Computed properties of RhMn3Se8 (P-3m1)

RhMn3Se8 was built from RhNi3Se8 (P-3m1) by replacing Ni by Mn.

r2SCAN+rVV10: meta-GGA DFT (our DFT code), gave the structure
HSE06: hybrid DFT (our DFT code), at the r2SCAN+rVV10 geometry
rVV10: plane-wave DFT (our DFT code), relaxed for itself
SOGGA11: plane-wave DFT (VASP), at the r2SCAN+rVV10 geometry

Computing times, on virtual CPUs of a shared AMD EPYC server
Method | k-points | One run
r2SCAN+rVV10 (our DFT code) | 5×5×7 | 84 s on 2 CPUs
rVV10 (our DFT code) | 5×5×7 | 92 s on 1 CPU
SOGGA11 (VASP) | 5×5×7 | not given
r2SCAN (our DFT code) | 5×5×7 | 50 s on 2 CPUs
HSE06 (our DFT code) | 5×5×7 | 3.2 min on 16 CPUs
PBEsol+DMFT (w2dynamics) | 6×6×6 | not given
One run is the wall time to compute the 12-atom cell from scratch, at fixed geometry with those k-points, plus any analysis of its bands, orbitals and charges, which differs between methods. DMFT's k-points and times are for primitive cells, which can have fewer atoms, and one run covers its bands and all the iterations of its loop.

r2SCAN+rVV10 tends to overstate a metal's moments. The formation energy's elemental references include antiferromagnetic fcc Mn. HSE06 tends to make a metal's bands too wide and its moments too large, so a GGA is often nearer to measurement. SOGGA11 is a GGA of the Minnesota family, which keeps the gradient expansion to second order and was otherwise fitted to molecules. The density of states is a broadened average over interpolated bands, and can be 20% or more from the value at the Fermi level itself. Bulk RhMn3Se8 was computed with parallel spins. At its relaxed geometry under rVV10, the lower of two antiparallel starts ends within 15 meV per magnetic atom, so the true order is left open.

Trigonal, P-3m1 (No. 164), with a = 7.174 Å, c = 5.495 Å
Mn 3e (0, 1/2, 0)
Se 2d (2/3, 1/3, 0.248), 6i (0.1670, 0.3340, 0.249)
Rh 1a (0, 0, 0)

At 0 K, rVV10 finds no imaginary vibration at the zone centre.

Property | r2SCAN+rVV10 | HSE06 | rVV10 | SOGGA11
Formation energy (eV/atom) | −0.637 | n/a | −0.418 | n/a
Spin moment per atom (μB) | 0.70 | 0.69 | 0.70 | 0.70
Volume per atom (Å³) | 20.41 | n/a | 20.90 | n/a
Bulk modulus (GPa) | 44 | n/a | 46 | n/a
Density of states within 0.4 eV of E_F (states/eV per atom) | 0.34 | 0.23 | 0.45 | 0.48
Shear modulus (GPa) | 19 | n/a | 19 | n/a

It has no band gap in r2SCAN+rVV10. It has none in HSE06 either. Dynamical mean-field theory (PBEsol+DMFT in w2dynamics; U = 6 eV and J = 0.76 eV on Mn d; U = 4.5 eV and J = 0.67 eV on Rh d; a static U of 3 eV on Se p) describes the paramagnet at 600 K. Such results depend on U and J, and some true Mott insulators stay metals. The paramagnet is a bad metal, in which d electrons of Mn scatter too strongly to form quasiparticles, so it has no mass enhancement. It has unscreened d moments of up to 3.1 μB.